Relaxed structures: Hf4Zr3Sn

One point defect at a time was put into Hf4Zr3Sn: Zr vacancy (site 1 of 3); Zr vacancy (site 3 of 3). The perfect cell has 32 atoms. Its lattice was held, and the atoms relaxed.

A neutral Zr vacancy (site 1 of 3) in Hf4Zr3Sn (Pmm2), 32-atom cell, relaxed in PBEsol (VASP):
{"group": "Amm2", "cell": {"a": 10.067, "b": 12.767, "c": 10.837}, "sites": [["Hf", "4c", 0.243, 0, 0.8344], ["Hf", "4c", 0.2458, 0, 0.3302], ["Hf", "8f", 0.243, 0.248, 0.3303], ["Hf", "8f", 0.2514, 0.1253, 0.5845], ["Hf", "8f", 0.2515, 0.1241, 0.078], ["Sn", "2b", 0.5, 0, 0.4981], ["Sn", "2b", 0.5, 0, 0.9996], ["Sn", "4e", 0.5, 0.2492, 0.4984], ["Zr", "2a", 0, 0, 0.5033], ["Zr", "4d", 0, 0.1193, 0.2433], ["Zr", "4d", 0, 0.1245, 0.7573], ["Zr", "4d", 0, 0.2465, 0.5074], ["Zr", "4e", 0.5, 0.1223, 0.7557], ["Zr", "4e", 0.5, 0.1252, 0.2504]]}

A neutral Zr vacancy (site 3 of 3) in Hf4Zr3Sn (Pmm2), 32-atom cell, relaxed in PBEsol (VASP):
{"group": "Amm2", "cell": {"a": 10.067, "b": 12.767, "c": 10.837}, "sites": [["Hf", "4c", 0.2494, 0, 0.2089], ["Hf", "4c", 0.2608, 0, 0.7094], ["Hf", "8f", 0.2443, 0.1265, 0.9561], ["Hf", "8f", 0.2453, 0.126, 0.4562], ["Hf", "8f", 0.253, 0.25, 0.2078], ["Sn", "4e", 0.5, 0.1201, 0.1157], ["Sn", "4e", 0.5, 0.1279, 0.6183], ["Zr", "2a", 0, 0, 0.379], ["Zr", "2a", 0, 0, 0.8767], ["Zr", "2b", 0.5, 0, 0.3749], ["Zr", "4d", 0, 0.1216, 0.6355], ["Zr", "4d", 0, 0.1266, 0.1322], ["Zr", "4d", 0, 0.2497, 0.3794], ["Zr", "4e", 0.5, 0.24, 0.8726]]}
